Relaxed structures: CoPt

In CoPt, every Co atom was replaced by Cu or Ru. Each began in the structure of CoPt, and the atoms and the lattice relaxed within its symmetry.

CuPt (P4/mmm), relaxed in mBEEF (VASP):
{"group": "P4/mmm", "cell": {"a": 2.682, "c": 3.643}, "sites": [["Cu", "1a", 0, 0, 0], ["Pt", "1d", 0.5, 0.5, 0.5]]}

RuPt (P4/mmm), relaxed in LDA (VASP):
{"group": "P4/mmm", "cell": {"a": 2.69, "c": 3.854}, "sites": [["Pt", "1d", 0.5, 0.5, 0.5], ["Ru", "1a", 0, 0, 0]]}

RuPt (P4/mmm), relaxed in mBEEF (VASP):
{"group": "P4/mmm", "cell": {"a": 2.682, "c": 3.857}, "sites": [["Pt", "1d", 0.5, 0.5, 0.5], ["Ru", "1a", 0, 0, 0]]}

RuPt (P4/mmm), held on the lattice of CoPt, relaxed in r2SCAN (our DFT code):
{"group": "P4/mmm", "cell": {"a": 2.674, "c": 3.731}, "sites": [["Pt", "1d", 0.5, 0.5, 0.5], ["Ru", "1a", 0, 0, 0]]}

RuPt (P4/mmm), held on the lattice of CoPt, relaxed in PBEsol (our DFT code):
{"group": "P4/mmm", "cell": {"a": 2.658, "c": 3.666}, "sites": [["Pt", "1d", 0.5, 0.5, 0.5], ["Ru", "1a", 0, 0, 0]]}

RuPt (P4/mmm), held on the lattice of CoPt, relaxed in LDA (VASP):
{"group": "P4/mmm", "cell": {"a": 2.639, "c": 3.624}, "sites": [["Pt", "1d", 0.5, 0.5, 0.5], ["Ru", "1a", 0, 0, 0]]}

RuPt (P4/mmm), held on the lattice of CoPt, relaxed in mBEEF (VASP):
{"group": "P4/mmm", "cell": {"a": 2.639, "c": 3.737}, "sites": [["Pt", "1d", 0.5, 0.5, 0.5], ["Ru", "1a", 0, 0, 0]]}
